Computed properties of Nb2Mo4CuPt (Pmmm)

This crystal was built from Nb2Mo4IrPt (Pmmm; itself made from Mo3Pt by substitution) by replacing Ir by Cu.

r2SCAN: meta-GGA DFT (our DFT code), gave the structure
HSE06: hybrid DFT (our DFT code), at the r2SCAN geometry
PBEsol: plane-wave DFT (our DFT code), relaxed for itself
PET-OMat-S: machine-learned potential, relaxed for itself

Computing times, on virtual CPUs of a shared AMD EPYC server
Method | k-points | One run
r2SCAN (our DFT code) | 7×7×7 | 67 s on 1 CPU
r2SCAN (GPAW) | 7×7×7 | not given
PBEsol (our DFT code) | 7×7×7 | 40 s on 1 CPU
rMS-RPBEl (VASP) | 7×7×7 | not given
HSE06 (our DFT code) | 6×6×6 | 59 s on 4 CPUs
PET-OMat-S | n/a | under 1 s on 1 CPU
One run is the wall time to compute the 8-atom cell from scratch, at fixed geometry with those k-points, plus any analysis of its bands, orbitals and charges, which differs between methods.

HSE06 tends to make a metal's bands too wide and its moments too large, so a GGA is often nearer to measurement. The density of states is a broadened average over interpolated bands, and can be 20% or more from the value at the Fermi level itself.

{"space_group": "Pmmm (No. 47)", "abc_angstrom": [4.978, 4.996, 5.031], "angles": [90, 90, 90], "sites": [["Nb", "2s", 0.5, 0, 0.2508], ["Mo", "2k", 0.2532, 0.5, 0], ["Mo", "2n", 0, 0.2511, 0.5], ["Cu", "1h", 0.5, 0.5, 0.5], ["Pt", "1a", 0, 0, 0]]}

At 0 K, PBEsol finds an imaginary vibration in a supercell of 64 atoms, which may only come from too few k-points.

Method | Formation energy (eV/atom) | Volume per atom (Å³) | Bulk modulus (GPa) | Density of states at E_F (states/eV per atom)
r2SCAN | −0.049 | 15.64 | n/a | 1.03
HSE06 | n/a | n/a | n/a | 0.78
PBEsol | −0.058 | 15.35 | 247 | 1.06
PET-OMat-S | −0.040 | 15.93 | 207 | n/a

It has no band gap in r2SCAN, and the states at the Fermi level are mainly Mo d and Nb d. It has none in HSE06 either.